Relaxed structures from a DFT study of Ba on Al's site in AlN (P63mc)

They can include metastable forms and reference structures, such as a clean host or a free molecule. Learned potentials proposed many of the starting structures, and made any amorphous part.

A periodic cell (Al31BaN32, charge -1), relaxed in r2SCAN:
64
Lattice="7.7677 2.6908 -4.9791 -1.5535 8.0724 -4.9791 7.7677 2.6908 4.9791" pbc="T T T"
N 4.663 9.91 -8.076
N 7.78 9.888 -8.066
Al 3.122 8.972 -7.465
Al 6.212 9.003 -7.475
N 7.752 6.703 -5.758
N 4.682 6.265 -5.558
N 3.197 8.947 -5.58
N 9.367 9.017 -5.58
N 6.197 9.061 -5.589
N 10.855 11.596 -5.58
Al 3.123 7.165 -4.994
Al 9.313 7.247 -5.012
Al 6.202 7.273 -5.011
Al 7.79 9.829 -4.964
Al 10.882 9.861 -4.968
Al 12.362 12.526 -5.013
Ba 7.773 4.479 -4.85
Al 4.666 9.865 -4.946
N 1.595 4.507 -3.091
N 4.677 4.477 -3.086
N 10.861 4.463 -3.087
N 9.283 7.15 -3.097
N 3.114 7.171 -3.1
N 6.228 7.164 -3.085
N 12.355 7.208 -3.097
N 4.661 9.818 -3.092
N 7.77 9.801 -3.102
N 10.869 9.868 -3.071
N 13.917 9.912 -3.097
Al 3.106 3.586 -2.488
Al 1.568 6.28 -2.487
Al 4.665 6.275 -2.512
Al 10.843 6.263 -2.495
Al 3.112 8.955 -2.487
Al 6.215 8.97 -2.487
Al 9.325 8.953 -2.486
Al 12.42 8.973 -2.477
N 7.766 4.484 -2.366
Al 6.159 3.567 -2.326
Al 9.371 3.558 -2.322
Al 7.757 6.335 -2.326
N 1.934 0.677 -0.786
N 13.605 6.078 -0.78
N 3.074 3.57 -0.588
N 10.785 6.247 -0.609
N 4.654 6.281 -0.612
N 9.384 8.9 -0.601
N 6.212 9.005 -0.588
N 9.396 3.544 -0.451
N 6.107 3.565 -0.455
N 7.732 6.381 -0.455
Al 7.756 4.49 -0.154
Al 3.195 1.747 -0.034
Al 4.595 4.506 0.022
Al 10.916 4.483 0.015
Al 12.337 7.136 -0.032
Al 6.162 7.22 0.022
Al 9.324 7.17 0.033
Al 7.852 9.813 -0.034
N 7.761 4.487 1.907
N 10.931 4.514 1.877
Al 6.152 3.567 2.405
Al 9.376 3.555 2.396
Al 7.754 6.34 2.405

A periodic cell (Al31BaN32, charge +1), relaxed in r2SCAN:
64
Lattice="7.7677 2.6908 -4.9791 -1.5535 8.0724 -4.9791 7.7677 2.6908 4.9791" pbc="T T T"
N 4.667 9.917 -8.065
N 7.781 9.895 -8.047
Al 3.113 8.983 -7.456
Al 6.225 9.005 -7.466
N 4.698 6.252 -5.551
N 7.807 6.601 -5.645
N 3.171 8.969 -5.576
N 6.217 9.021 -5.581
N 9.34 9.008 -5.566
N 10.809 11.588 -5.581
Ba 7.462 4.347 -5.004
Al 0.068 7.152 -4.966
Al 3.124 7.184 -4.985
Al 9.366 7.241 -4.956
Al 6.203 7.263 -4.96
Al 10.87 9.844 -4.954
Al 4.679 9.856 -4.973
Al 7.78 9.856 -4.953
Al 12.334 12.418 -4.966
N 1.583 4.512 -3.078
N 4.685 4.484 -3.08
N 10.89 4.489 -3.063
N 3.12 7.167 -3.097
N 6.23 7.182 -3.064
N 9.312 7.193 -3.067
N 12.364 7.217 -3.108
N 4.662 9.813 -3.109
N 7.773 9.85 -3.07
N 10.883 9.886 -3.061
N 13.955 9.908 -3.072
N 7.813 4.526 -2.656
Al 3.107 3.593 -2.473
Al 0.006 3.66 -2.532
Al 1.572 6.295 -2.477
Al 4.67 6.293 -2.493
Al 10.846 6.28 -2.487
Al 3.109 8.945 -2.495
Al 6.221 8.983 -2.479
Al 9.334 8.982 -2.475
Al 12.429 8.984 -2.478
Al 9.386 3.583 -2.378
Al 7.781 6.355 -2.378
Al 6.183 3.586 -2.349
N 13.432 5.963 -0.816
N 1.832 0.795 -0.668
N 3.112 3.598 -0.583
N 4.66 6.302 -0.598
N 10.755 6.251 -0.597
N 9.36 8.947 -0.586
N 6.206 9.02 -0.57
N 6.192 3.603 -0.478
N 9.326 3.576 -0.491
N 7.734 6.332 -0.491
Al 3.191 1.803 0.014
Al 4.626 4.529 0.004
Al 7.772 4.511 0.018
Al 10.869 4.481 0.017
Al 6.183 7.211 0.026
Al 9.292 7.193 0.031
Al 12.236 7.168 0.013
N 10.908 4.514 1.891
N 7.736 4.487 1.993
Al 6.105 3.537 2.319
Al 9.375 3.58 2.454

A periodic cell (Al31BaN32, charge +3, atomic moments summing to 2.8 μB), relaxed in r2SCAN:
64
Lattice="7.7677 2.6908 -4.9791 -1.5535 8.0724 -4.9791 7.7677 2.6908 4.9791" pbc="T T T"
N 4.667 9.902 -8.065
N 7.773 9.884 -8.059
Al 6.21 8.991 -7.475
N 7.756 6.725 -5.73
N 0.4 8.737 -5.735
N 4.686 6.263 -5.563
N 3.173 8.953 -5.59
N 6.209 9.021 -5.589
N 9.336 9.009 -5.59
N 10.847 11.626 -5.59
Ba 7.78 4.476 -4.957
Al 3.116 7.169 -4.991
Al 6.122 7.286 -4.95
Al 9.396 7.278 -4.959
Al 7.774 9.836 -4.97
Al 4.674 9.858 -4.964
Al 10.872 9.867 -4.972
Al 12.376 12.44 -4.959
N 1.581 4.504 -3.098
N 4.671 4.481 -3.07
N 10.861 4.47 -3.08
N 3.115 7.17 -3.105
N 6.221 7.167 -3.07
N 9.292 7.151 -3.086
N 12.372 7.195 -3.101
N 4.657 9.831 -3.098
N 7.77 9.82 -3.099
N 10.871 9.867 -3.082
N 13.936 9.904 -3.101
N 7.768 4.484 -2.552
Al 3.097 3.582 -2.488
Al 1.58 6.284 -2.5
Al 4.653 6.282 -2.49
Al 10.853 6.27 -2.495
Al 3.114 8.942 -2.5
Al 6.213 8.979 -2.487
Al 9.333 8.963 -2.499
Al 12.418 8.974 -2.49
Al 10.885 11.652 -2.499
Al 6.117 3.542 -2.346
Al 9.416 3.532 -2.342
Al 7.757 6.384 -2.346
N 13.589 6.064 -0.751
N 3.081 3.571 -0.587
N 4.642 6.288 -0.604
N 10.826 6.255 -0.61
N 9.367 8.919 -0.611
N 6.214 8.998 -0.587
N 6.179 3.595 -0.475
N 9.328 3.583 -0.471
N 7.743 6.303 -0.475
Al 3.255 1.806 0.021
Al 4.615 4.522 0.009
Al 7.758 4.489 0.035
Al 10.903 4.493 0.01
Al 6.158 7.194 0.009
Al 9.334 7.166 0.015
Al 12.286 7.198 0.029
Al 7.83 9.731 0.022
N 10.915 4.504 1.88
N 7.761 4.487 2.012
Al 9.389 3.547 2.335
Al 6.135 3.557 2.341
Al 7.754 6.361 2.341

A periodic cell (Al31BaN32, atomic moments summing to 0.7 μB), relaxed in r2SCAN:
64
Lattice="7.7677 2.6908 -4.9791 -1.5535 8.0724 -4.9791 7.7677 2.6908 4.9791" pbc="T T T"
N 4.66 9.917 -8.061
N 7.78 9.892 -8.053
Al 6.219 9.009 -7.463
Al 3.112 8.981 -7.45
N 7.774 6.663 -5.703
N 4.692 6.263 -5.551
N 3.178 8.962 -5.569
N 9.355 9.019 -5.568
N 6.2 9.051 -5.578
N 10.833 11.601 -5.578
Ba 7.588 4.421 -4.953
Al 0.081 7.145 -4.986
Al 3.119 7.179 -4.985
Al 9.332 7.247 -4.982
Al 6.205 7.28 -4.981
Al 7.784 9.846 -4.957
Al 4.666 9.864 -4.953
Al 10.873 9.858 -4.957
Al 12.354 12.45 -4.969
N 1.592 4.511 -3.086
N 4.68 4.479 -3.074
N 10.873 4.477 -3.069
N 3.117 7.166 -3.094
N 6.226 7.176 -3.071
N 9.292 7.177 -3.08
N 12.354 7.215 -3.091
N 4.656 9.816 -3.09
N 7.769 9.831 -3.084
N 10.874 9.882 -3.062
N 13.934 9.916 -3.082
Al 3.103 3.589 -2.471
N 7.776 4.503 -2.519
Al 1.567 6.288 -2.477
Al 4.669 6.285 -2.496
Al 10.832 6.273 -2.496
Al 3.102 8.945 -2.491
Al 6.219 8.978 -2.481
Al 9.326 8.97 -2.478
Al 12.423 8.987 -2.474
Al 9.36 3.577 -2.352
Al 7.766 6.333 -2.352
Al 6.177 3.583 -2.322
N 13.474 5.996 -0.811
N 1.869 0.739 -0.722
N 3.091 3.589 -0.578
N 10.779 6.247 -0.604
N 4.656 6.297 -0.598
N 9.374 8.923 -0.591
N 6.211 9.015 -0.576
N 6.142 3.587 -0.45
N 9.359 3.561 -0.469
N 7.737 6.36 -0.47
Al 7.762 4.503 -0.067
Al 3.176 1.775 -0.005
Al 4.605 4.522 0.02
Al 10.884 4.479 0.022
Al 6.176 7.216 0.027
Al 9.311 7.183 0.033
Al 12.265 7.172 0.01
N 10.918 4.516 1.887
N 7.748 4.494 1.951
Al 6.128 3.557 2.329
Al 9.377 3.568 2.434
Al 7.765 6.358 2.429

A periodic cell (Al31BaN32, charge +2, atomic moments summing to 0.7 μB), relaxed in r2SCAN:
64
Lattice="7.7677 2.6908 -4.9791 -1.5535 8.0724 -4.9791 7.7677 2.6908 4.9791" pbc="T T T"
N 4.666 9.894 -8.069
N 7.773 9.884 -8.059
Al 6.21 8.99 -7.468
N 7.772 6.713 -5.71
N 0.416 8.728 -5.733
N 4.694 6.258 -5.56
N 3.175 8.95 -5.589
N 6.199 9.042 -5.586
N 9.343 9.029 -5.584
N 10.833 11.611 -5.584
Ba 7.758 4.49 -5.004
Al 3.129 7.162 -4.993
Al 6.161 7.283 -4.973
Al 9.368 7.278 -4.975
Al 7.772 9.84 -4.972
Al 4.671 9.868 -4.965
Al 10.878 9.864 -4.968
Al 12.363 12.462 -4.975
N 1.583 4.509 -3.101
N 4.668 4.482 -3.078
N 10.86 4.47 -3.08
N 3.112 7.171 -3.108
N 6.218 7.169 -3.078
N 9.299 7.156 -3.09
N 12.373 7.195 -3.101
N 4.653 9.828 -3.1
N 7.771 9.818 -3.095
N 10.876 9.865 -3.075
N 13.937 9.903 -3.102
N 7.764 4.486 -2.559
Al 3.099 3.589 -2.489
Al 1.578 6.286 -2.49
Al 4.652 6.282 -2.498
Al 10.853 6.271 -2.49
Al 3.111 8.942 -2.491
Al 6.207 8.975 -2.49
Al 9.337 8.958 -2.498
Al 12.425 8.971 -2.484
Al 10.892 11.651 -2.498
Al 6.118 3.542 -2.363
Al 7.758 6.384 -2.364
Al 9.407 3.536 -2.348
N 13.604 6.054 -0.731
N 3.083 3.578 -0.587
N 4.647 6.286 -0.607
N 10.805 6.252 -0.607
N 9.371 8.918 -0.61
N 6.21 8.993 -0.588
N 6.18 3.601 -0.488
N 9.316 3.589 -0.476
N 7.739 6.299 -0.489
Al 3.252 1.804 0.016
Al 4.618 4.52 0.008
Al 10.897 4.492 0.007
Al 6.162 7.193 0.007
Al 9.325 7.164 0.013
Al 12.307 7.168 0.006
Al 7.83 9.734 0.016
Al 7.75 4.494 0.056
N 10.918 4.504 1.884
N 7.757 4.49 2.029
Al 9.391 3.546 2.345
Al 6.124 3.546 2.391
Al 7.758 6.377 2.392

A periodic cell (Al31BaN32, charge +2, atomic moments summing to 0.7 μB), relaxed in r2SCAN:
64
Lattice="7.7677 2.6908 -4.9791 -1.5535 8.0724 -4.9791 7.7677 2.6908 4.9791" pbc="T T T"
N 4.668 9.863 -8.091
N 7.79 9.853 -8.096
Al 6.231 8.982 -7.514
N 7.84 6.781 -5.733
N 4.726 6.236 -5.595
N 3.162 8.947 -5.613
N 6.216 9.046 -5.63
N 9.354 9.029 -5.626
N 10.838 11.598 -5.626
Ba 7.477 4.652 -5.141
Al 3.122 7.162 -5.032
Al 6.153 7.324 -4.993
Al 9.447 7.283 -4.984
Al 10.904 9.847 -4.998
Al 4.661 9.852 -5.014
Al 7.784 9.863 -5.008
Al 12.397 12.39 -4.983
N 1.612 4.501 -3.143
N 4.689 4.464 -3.115
N 10.894 4.466 -3.116
N 3.14 7.153 -3.145
N 6.243 7.158 -3.117
N 9.325 7.164 -3.114
N 12.4 7.177 -3.128
N 4.674 9.801 -3.144
N 7.781 9.836 -3.133
N 10.892 9.851 -3.11
N 13.961 9.886 -3.129
N 7.781 4.474 -2.663
Al 9.416 3.528 -2.459
Al 3.114 3.564 -2.516
Al 1.592 6.283 -2.544
Al 4.673 6.268 -2.531
Al 10.871 6.251 -2.535
Al 3.121 8.928 -2.544
Al 6.237 8.971 -2.515
Al 9.336 8.972 -2.514
Al 12.44 8.959 -2.523
Al 10.876 11.639 -2.515
Al 6.145 3.521 -2.403
Al 7.787 6.367 -2.403
N 13.589 5.962 -0.751
N 1.741 0.785 -0.684
N 10.81 6.231 -0.652
N 3.12 3.573 -0.619
N 9.315 3.588 -0.565
N 4.672 6.269 -0.637
N 9.365 8.924 -0.633
N 6.231 8.96 -0.619
N 6.21 3.59 -0.529
N 7.762 6.276 -0.53
Al 3.158 1.754 -0.04
Al 4.646 4.497 -0.029
Al 7.774 4.478 0.024
Al 10.883 4.466 -0.026
Al 12.269 7.146 -0.011
Al 6.194 7.176 -0.03
Al 9.334 7.174 -0.034
Al 7.825 9.836 -0.042
N 10.903 4.483 1.85
N 7.751 4.492 1.989
Al 6.144 3.51 2.317
Al 7.795 6.375 2.314
Al 9.383 3.547 2.452

A periodic cell (Al31BaN32, atomic moments summing to 0.7 μB), relaxed in r2SCAN:
64
Lattice="7.7677 2.6908 -4.9791 -1.5535 8.0724 -4.9791 7.7677 2.6908 4.9791" pbc="T T T"
N 4.657 9.91 -8.071
N 7.77 9.899 -8.064
Al 3.127 8.972 -7.479
Al 6.196 9.001 -7.468
N 0.475 8.697 -5.818
N 7.745 6.622 -5.717
N 4.671 6.272 -5.563
N 3.186 8.947 -5.586
N 6.194 9.038 -5.583
N 9.352 9.012 -5.58
N 10.852 11.61 -5.58
Al 3.131 7.161 -4.985
Al 6.2 7.245 -5.001
Al 9.295 7.244 -5.006
Al 7.778 9.824 -4.972
Al 10.874 9.866 -4.973
Al 12.355 12.543 -5.004
Ba 7.929 4.39 -4.88
Al 4.674 9.87 -4.943
N 1.577 4.51 -3.084
N 4.66 4.484 -3.076
N 10.846 4.466 -3.083
N 3.106 7.174 -3.098
N 6.214 7.173 -3.078
N 9.279 7.154 -3.093
N 12.357 7.206 -3.091
N 4.65 9.832 -3.084
N 7.766 9.805 -3.106
N 10.861 9.873 -3.078
N 13.92 9.911 -3.091
Al 3.1 3.597 -2.491
N 7.747 4.494 -2.454
Al 1.568 6.284 -2.484
Al 4.659 6.278 -2.505
Al 10.837 6.278 -2.49
Al 9.328 8.949 -2.501
Al 3.108 8.952 -2.484
Al 6.203 8.969 -2.492
Al 12.411 8.978 -2.478
Al 6.146 3.578 -2.345
Al 9.36 3.563 -2.304
Al 7.74 6.339 -2.344
N 13.67 6.125 -0.735
N 3.062 3.57 -0.587
N 4.647 6.286 -0.606
N 10.802 6.26 -0.604
N 9.379 8.911 -0.607
N 6.208 9.015 -0.589
N 6.106 3.568 -0.472
N 7.729 6.379 -0.473
N 9.369 3.559 -0.443
Al 7.732 4.503 -0.111
Al 3.262 1.799 0.001
Al 4.595 4.513 0.025
Al 10.915 4.496 0.006
Al 6.157 7.216 0.025
Al 9.324 7.16 0.036
Al 12.36 7.152 -0.021
Al 7.842 9.729 0
N 7.761 4.488 1.912
N 10.927 4.517 1.872
Al 9.375 3.557 2.285
Al 6.145 3.576 2.433
Al 7.743 6.343 2.432

A periodic cell (Al77BaN78, charge -1), relaxed in r2SCAN:
156
Lattice="10.8748 2.6908 4.9791 6.2141 5.3816 -9.9581 -1.5535 8.0724 9.9581" pbc="T T T"
Al 7.82 6.256 -7.288
N 6.211 7.182 -7.337
N 10.875 6.279 -5.553
N 4.564 6.233 -5.429
N 7.848 6.24 -5.422
Al 6.205 7.187 -5.138
Al 12.423 7.175 -4.976
Al 4.644 4.459 -4.918
Al 7.77 4.468 -4.915
Al 9.351 7.187 -4.918
N 6.21 7.185 -3.128
N 12.431 7.181 -3.068
N 15.536 7.202 -3.071
N 10.87 9.88 -3.067
N 13.994 9.861 -3.072
N 4.664 4.47 -3.033
N 7.768 4.467 -3.031
N 9.346 7.189 -3.034
N 7.787 9.876 -3.038
Al 3.099 3.585 -2.478
Al 6.212 3.577 -2.461
Al 4.671 6.293 -2.515
Al 7.752 6.295 -2.527
Al 10.885 6.276 -2.462
Al 13.985 6.281 -2.489
Al 6.213 8.962 -2.512
Al 9.329 8.979 -2.459
Al 12.423 8.979 -2.483
Al 15.478 8.945 -2.314
N 3.09 3.581 -0.571
N 6.212 3.585 -0.573
N 4.67 6.282 -0.596
N 7.76 6.291 -0.62
N 10.888 6.27 -0.564
N 13.985 6.273 -0.601
N 6.213 8.967 -0.592
N 9.337 8.958 -0.575
N 12.415 8.982 -0.588
N 7.826 11.586 -0.567
N 4.668 11.694 -0.568
N 10.89 11.656 -0.576
N 13.987 11.663 -0.573
Al 3.204 1.761 -0.004
Al 4.654 4.489 0
Al 7.755 4.508 -0.021
Al 10.882 4.484 0.05
Al 3.144 7.209 0.008
Al 6.216 7.177 -0.005
Al 9.314 7.168 -0.021
Al 12.447 7.188 -0.01
Al 7.78 9.826 0.012
Al 4.675 9.889 0.004
Al 10.871 9.865 0.019
Al 6.299 12.508 -0.002
Al 9.338 12.554 0.01
Al 12.433 12.561 0.015
Al 13.943 9.879 0.062
N 3.093 1.786 1.915
N 1.53 4.481 1.908
N 4.639 4.486 1.903
N 7.726 4.513 1.857
N 3.118 7.184 1.907
N 6.205 7.184 1.903
N 9.285 7.195 1.858
N 12.465 7.203 1.865
N 4.665 9.888 1.908
N 7.759 9.87 1.91
N 10.869 9.866 1.919
N 13.965 9.891 1.943
N 6.217 12.586 1.915
N 9.32 12.562 1.916
N 12.419 12.557 1.912
N 15.515 12.574 1.949
N 10.877 4.487 1.97
Al 9.247 3.558 2.446
Al 10.875 6.361 2.445
Al 3.088 3.586 2.499
Al 6.201 3.599 2.502
Al 1.563 6.286 2.492
Al 4.66 6.279 2.497
Al 7.765 6.284 2.482
Al 3.117 8.976 2.492
Al 6.21 8.975 2.497
Al 9.311 8.971 2.504
Al 12.427 8.977 2.52
Al 4.661 11.684 2.501
Al 7.765 11.662 2.503
Al 10.87 11.66 2.507
Al 13.972 11.676 2.526
Al 12.431 14.349 2.514
Al 9.326 14.356 2.508
N 8.935 3.377 4.231
N 10.873 6.717 4.23
N 3.069 3.589 4.406
N 6.109 3.589 4.4
N 1.574 6.294 4.388
N 4.655 6.287 4.399
N 7.771 6.277 4.395
N 3.115 8.977 4.385
N 6.205 8.976 4.399
N 9.271 9.05 4.401
N 12.47 9.059 4.412
N 4.657 11.675 4.409
N 7.754 11.674 4.403
N 10.855 11.655 4.403
N 13.993 11.688 4.419
N 12.381 14.274 4.408
N -0.012 3.702 4.528
Al 1.559 4.52 5.039
Al 4.608 4.497 4.994
Al 7.671 4.456 4.967
Al 3.111 7.194 4.992
Al 6.214 7.178 4.985
Al 9.303 7.267 4.964
Al 12.438 7.273 4.972
Al 1.562 9.871 4.965
Al 4.656 9.875 4.988
Al 7.74 9.899 4.996
Al 10.866 9.87 4.984
Al 12.409 12.521 5.003
Al 9.312 12.56 4.993
Al 13.908 15.198 4.97
Ba 10.874 4.483 5.112
N 0.005 7.137 6.843
N 1.59 9.887 6.84
N 3.11 7.185 6.894
N 6.223 7.175 6.887
N 9.334 7.168 6.881
N 4.67 9.865 6.882
N 7.764 9.875 6.894
N 10.875 9.867 6.89
N 9.321 12.559 6.895
N 12.425 12.551 6.9
Al 0.072 8.931 7.427
Al 1.56 6.283 7.5
Al 4.664 6.286 7.485
Al 7.779 6.275 7.48
Al 3.116 8.977 7.488
Al 6.216 8.969 7.477
Al 9.318 8.97 7.468
Al 7.773 11.664 7.501
Al 10.87 11.659 7.487
Al 10.87 6.348 7.643
N 0.388 8.756 9.211
N 3.212 8.967 9.384
N 6.238 8.968 9.37
N 9.319 8.977 9.357
N 7.774 11.671 9.398
N 10.872 11.657 9.388
Al 10.879 9.851 9.947
Al 9.294 7.212 10.022
Al 4.71 9.873 9.985
Al 7.779 9.865 9.951
N 7.768 9.835 11.825
N 4.669 9.874 11.883
Al 9.323 8.988 12.462

A periodic cell (Al77BaN78, charge +1), relaxed in r2SCAN:
156
Lattice="10.8748 2.6908 4.9791 6.2141 5.3816 -9.9581 -1.5535 8.0724 9.9581" pbc="T T T"
N 6.258 7.206 -7.638
Al 7.839 6.264 -7.355
N 10.847 6.262 -5.558
N 4.637 6.27 -5.487
N 7.79 6.26 -5.479
Al 6.22 7.19 -4.977
Al 12.385 7.15 -4.976
Al 4.657 4.47 -4.936
Al 7.763 4.471 -4.931
Al 9.326 7.18 -4.934
N 4.662 4.484 -3.053
N 6.214 7.183 -3.072
N 12.423 7.175 -3.074
N 15.529 7.202 -3.092
N 10.87 9.871 -3.07
N 13.995 9.852 -3.095
N 7.768 4.476 -3.04
N 9.333 7.181 -3.045
N 7.773 9.871 -3.05
Al 3.107 3.59 -2.477
Al 6.209 3.578 -2.477
Al 4.665 6.286 -2.482
Al 7.764 6.287 -2.491
Al 10.875 6.271 -2.463
Al 13.97 6.276 -2.481
Al 6.212 8.973 -2.482
Al 9.321 8.973 -2.464
Al 12.414 8.965 -2.479
Al 15.486 8.947 -2.36
N 3.107 3.592 -0.576
N 6.203 3.581 -0.588
N 4.666 6.287 -0.582
N 7.762 6.295 -0.597
N 10.882 6.271 -0.558
N 13.989 6.284 -0.595
N 6.211 8.98 -0.579
N 9.33 8.963 -0.575
N 12.431 8.976 -0.589
N 7.799 11.623 -0.58
N 4.646 11.703 -0.579
N 10.88 11.651 -0.586
N 13.985 11.654 -0.585
Al 3.195 1.799 0.018
Al 4.66 4.495 0.002
Al 7.737 4.505 -0.038
Al 10.877 4.484 0.035
Al 1.596 4.559 0.019
Al 3.13 7.202 0.012
Al 6.212 7.185 0.006
Al 9.316 7.175 -0.003
Al 12.441 7.184 -0.002
Al 7.777 9.847 0.012
Al 4.666 9.878 0.006
Al 10.875 9.863 0.013
Al 13.962 9.877 0.043
Al 6.274 12.512 0.017
Al 12.425 12.546 0.001
Al 9.336 12.555 0.006
N 7.698 4.507 1.844
N 3.118 1.798 1.92
N 1.552 4.501 1.917
N 4.633 4.492 1.898
N 3.112 7.19 1.909
N 6.206 7.186 1.909
N 9.302 7.182 1.891
N 12.452 7.189 1.883
N 4.658 9.89 1.905
N 7.761 9.871 1.908
N 10.871 9.854 1.911
N 13.979 9.874 1.925
N 12.416 12.534 1.898
N 6.213 12.579 1.914
N 9.317 12.554 1.908
N 15.524 12.562 1.931
N 10.841 4.467 1.989
Al 9.199 3.522 2.317
Al 3.094 3.593 2.507
Al 6.172 3.584 2.475
Al 1.562 6.298 2.502
Al 4.655 6.283 2.493
Al 7.757 6.279 2.474
Al 10.883 6.339 2.455
Al 3.111 8.978 2.496
Al 6.209 8.978 2.495
Al 9.311 8.974 2.496
Al 12.431 8.976 2.51
Al 10.864 11.646 2.498
Al 4.662 11.676 2.503
Al 7.768 11.658 2.505
Al 13.973 11.664 2.51
Al 9.328 14.344 2.503
Al 12.408 14.318 2.48
N 8.764 3.271 4.156
N 10.905 6.585 4.314
N 3.061 3.582 4.406
N 6.077 3.561 4.377
N 7.778 6.248 4.39
N 1.561 6.287 4.4
N 4.653 6.28 4.395
N 3.11 8.976 4.388
N 6.209 8.969 4.395
N 9.287 9.01 4.395
N 12.457 9.028 4.404
N 10.844 11.639 4.396
N 4.655 11.67 4.401
N 7.749 11.665 4.403
N 13.984 11.683 4.407
N 12.34 14.254 4.381
N -0.013 3.633 4.473
Ba 10.574 4.313 4.959
Al 1.545 4.506 5.023
Al 4.584 4.495 4.995
Al 7.562 4.472 4.978
Al 3.107 7.19 4.989
Al 6.207 7.177 4.978
Al 9.297 7.246 4.986
Al 1.563 9.873 4.972
Al 4.657 9.869 4.983
Al 7.746 9.884 4.995
Al 10.868 9.861 4.988
Al 9.304 12.548 4.996
Al 12.392 12.495 4.998
Al 13.87 15.088 4.982
N 0 7.159 6.873
N 3.107 7.182 6.888
N 6.222 7.165 6.875
N 9.33 7.166 6.882
N 1.574 9.883 6.859
N 4.666 9.865 6.875
N 7.766 9.868 6.896
N 10.874 9.868 6.891
N 9.316 12.554 6.899
N 12.42 12.554 6.895
Al 0.055 8.951 7.435
Al 1.561 6.279 7.483
Al 4.66 6.282 7.477
Al 7.773 6.277 7.475
Al 3.117 8.974 7.478
Al 6.211 8.962 7.464
Al 9.322 8.971 7.471
Al 7.769 11.659 7.497
Al 10.865 11.658 7.49
Al 10.89 6.358 7.578
N 0.281 8.85 9.295
N 3.169 8.965 9.374
N 6.221 8.953 9.356
N 9.33 8.963 9.361
N 7.765 11.66 9.411
N 10.87 11.663 9.396
Al 7.77 9.835 9.923
Al 9.3 7.188 9.998
Al 4.69 9.864 9.961
Al 10.877 9.859 9.958
N 7.753 9.802 11.804
N 4.662 9.863 11.862
Al 9.317 8.974 12.446
